Relaxed structures: B2NAs

The amount of S in B2NAs was varied, by putting it in place of one As atom in cells of 40 and 16 atoms. In each cell the atoms and the lattice relaxed.

S substituting for As in B2NAs (P-4m2), 10% S, relaxed in PBE (VASP):
{"group": "I-4", "cell": {"a": 9.483, "c": 8.523}, "sites": [["As", "2c", 0, 0.5, 0.25], ["As", "8g", 0.0985, 0.8001, 0.2507], ["As", "8g", 0.1018, 0.7996, 0.7495], ["B", "8g", 0.0487, 0.149, 0.5986], ["B", "8g", 0.0499, 0.6491, 0.4039], ["B", "8g", 0.0503, 0.6463, 0.8987], ["B", "8g", 0.0505, 0.1496, 0.0956], ["B", "8g", 0.2484, 0.7513, 0.0972], ["N", "2a", 0, 0, 0], ["N", "2b", 0, 0, 0.5], ["N", "8g", 0.0971, 0.3032, 0.5037], ["N", "8g", 0.099, 0.3032, 0.9963], ["S", "2d", 0, 0.5, 0.75]]}

S substituting for As in B2NAs (P-4m2), 25% S, relaxed in PBE (VASP):
{"group": "I-4m2", "cell": {"a": 5.953, "c": 8.532}, "sites": [["As", "2b", 0, 0, 0.5], ["As", "4f", 0, 0.5, 0.0015], ["B", "8i", 0, 0.2483, 0.8466], ["B", "8i", 0, 0.2489, 0.3469], ["N", "8h", 0.2486, 0.2514, 0.25], ["S", "2a", 0, 0, 0]]}
